Relaxed structures: Ni4MnCu3

Biaxial strain was applied to Ni4MnCu3 in the (001) plane. Positive strain is tensile. The atoms and the rest of the lattice relaxed, so that the only stress is the imposed one.

Ni4MnCu3 (I4/mmm), +0.5% biaxial strain in the (001) plane, spin-polarized, relaxed in PBE (VASP):
{"group": "I4/mmm", "cell": {"a": 5.153, "c": 6.965}, "sites": [["Cu", "2b", 0, 0, 0.5], ["Cu", "4c", 0, 0.5, 0], ["Mn", "2a", 0, 0, 0], ["Ni", "8f", 0.25, 0.25, 0.25]]}

Ni4MnCu3 (I4/mmm), +1% biaxial strain in the (001) plane, spin-polarized, relaxed in PBE (VASP):
{"group": "I4/mmm", "cell": {"a": 5.179, "c": 6.913}, "sites": [["Cu", "2b", 0, 0, 0.5], ["Cu", "4c", 0, 0.5, 0], ["Mn", "2a", 0, 0, 0], ["Ni", "8f", 0.25, 0.25, 0.25]]}

Ni4MnCu3 (I4/mmm), +1.5% biaxial strain in the (001) plane, spin-polarized, relaxed in PBE (VASP):
{"group": "I4/mmm", "cell": {"a": 5.204, "c": 6.861}, "sites": [["Cu", "2b", 0, 0, 0.5], ["Cu", "4c", 0, 0.5, 0], ["Mn", "2a", 0, 0, 0], ["Ni", "8f", 0.25, 0.25, 0.25]]}

Ni4MnCu3 (I4/mmm), +1.5% biaxial strain in the (001) plane, other dimensions held, spin-polarized, relaxed in PBE (VASP):
{"group": "I4/mmm", "cell": {"a": 5.204, "c": 7.015}, "sites": [["Cu", "2b", 0, 0, 0.5], ["Cu", "4c", 0, 0.5, 0], ["Mn", "2a", 0, 0, 0], ["Ni", "8f", 0.25, 0.25, 0.25]]}
